CdFeF4 (P4/mmm)

This crystal was built from CdCoF4 (I4/mcm; itself made from CdCuF4 by substitution) by replacing Co by Fe.

Quantum ESPRESSO relaxed the cell in LDA, with GBRV 1.5 ultrasoft LDA pseudopotentials, cutoffs of 45 Ry for the orbitals and 360 Ry for the density, and Gaussian smearing of 0.1 eV. A copy was also relaxed with the machine-learned potential MACE-MPA-0.

Computing times, on virtual CPUs of a shared server
Method | k-points | One run
LDA (Quantum ESPRESSO) | 8×8×8 | 2.5 min on 16 CPUs
r2SCAN (VASP) | 8×8×8 | not given
MACE-MPA-0 | n/a | under 1 s on 1 CPU
One run is the wall time to compute the 12-atom cell from scratch, at fixed geometry with those k-points, plus any analysis of its bands, orbitals and charges, which differs between methods.

A machine-learned potential finds that this structure, once disturbed, distorts and gains at least 22 meV per atom. The density of states is a broadened average over interpolated bands, and can be 20% or more from the value at the Fermi level itself. The orbitals' densities at the program's own Fermi level add up to more than the LDA density of states. Two such values in three are over 10% too low, and some by half. LDA often misses the gap of magnetic compounds like this one. Bulk CdFeF4 was computed with one antiparallel order, which can lower its symmetry. At its relaxed geometry under LDA, the parallel order ends about 15 meV per magnetic atom higher, and no other order was tried.

The crystal is tetragonal (P4/mmm). Its 12-atom cell in extended XYZ format, in Å:
12
Lattice="-2.5512 2.5512 5.1804 2.5512 -2.5512 5.1804 2.5512 2.5512 -5.1804" pbc="T T T"
F 1.276 3.827 1.203
F 1.276 3.827 -1.203
F 1.276 -1.276 3.977
F 1.276 1.276 3.977
F 1.276 -1.276 6.383
F 1.276 1.276 6.383
F 1.276 1.276 1.203
F 1.276 1.276 -1.203
Fe 0 2.551 0
Fe 2.551 0 0
Cd 0 0 2.59
Cd 0 0 7.771

Property | Method and value
Formation energy (eV/atom) | LDA gives −2.087
Volume per atom (Å³) | LDA gives 11.24, MACE-MPA-0 gives 12.52
Density of states within 0.4 eV of E_F (states/eV per atom) | LDA gives 0.48

It has no band gap in LDA, and the states at the Fermi level are mainly Fe d. Local-orbital PBE in the program CP2K has no result, as it didn't converge within the allowed steps.

At 0 K, MACE-MPA-0 finds it unstable against strain.